Relaxed structures: YAl2N3

In YAl2N3, one Al atom in 8 was replaced by Ti, Zr or Pb. All runs used one cell of 24 atoms, in which the atoms and the lattice relaxed.

Ti substituting for Al in YAl2N3 (P-3m1), 1 in 8, relaxed in PBE (VASP):
{"group": "P3m1", "cell": {"a": 6.191, "c": 7.629}, "sites": [["Al", "1c", "2/3", "1/3", 0.3453], ["Al", "3d", 0.168, 0.3361, 0.3425], ["Al", "3d", 0.5009, 0.0017, 0.6543], ["N", "1a", 0, 0, 0.201], ["N", "1b", "1/3", "2/3", 0.5026], ["N", "1c", "2/3", "1/3", 0.7985], ["N", "3d", 0.0008, 0.5004, 0.2012], ["N", "3d", 0.1663, 0.3327, 0.8008], ["N", "3d", 0.3382, 0.1691, 0.4984], ["Ti", "1a", 0, 0, 0.654], ["Y", "1b", "1/3", "2/3", 0.0011], ["Y", "3d", 0.3338, 0.1669, 0.002]]}

Zr substituting for Al in YAl2N3 (P-3m1), 1 in 8, relaxed in PBE (VASP):
{"group": "P3m1", "cell": {"a": 6.247, "c": 7.7}, "sites": [["Al", "1c", "2/3", "1/3", 0.3491], ["Al", "3d", 0.1722, 0.3444, 0.337], ["Al", "3d", 0.5005, 0.0011, 0.6577], ["N", "1a", 0, 0, 0.2034], ["N", "1b", "1/3", "2/3", 0.5005], ["N", "1c", "2/3", "1/3", 0.801], ["N", "3d", 0.0022, 0.5011, 0.2008], ["N", "3d", 0.1701, 0.3401, 0.8047], ["N", "3d", 0.3493, 0.1746, 0.496], ["Y", "1b", "1/3", "2/3", 0.0006], ["Y", "3d", 0.3345, 0.1672, 0.0043], ["Zr", "1a", 0, 0, 0.6442]]}

Pb substituting for Al in YAl2N3 (P-3m1), 1 in 8, relaxed in PBE (VASP):
{"group": "P3m1", "cell": {"a": 6.293, "c": 7.738}, "sites": [["Al", "1c", "2/3", "1/3", 0.3417], ["Al", "3d", 0.1717, 0.3434, 0.3378], ["Al", "3d", 0.5011, 0.0021, 0.6568], ["N", "1a", 0, 0, 0.2046], ["N", "1b", "1/3", "2/3", 0.4958], ["N", "1c", "2/3", "1/3", 0.8034], ["N", "3d", 0.0007, 0.5004, 0.1988], ["N", "3d", 0.1768, 0.3535, 0.8071], ["N", "3d", 0.3561, 0.178, 0.494], ["Pb", "1a", 0, 0, 0.6525], ["Y", "1b", "1/3", "2/3", 0.0057], ["Y", "3d", 0.3351, 0.1676, 0.0043]]}
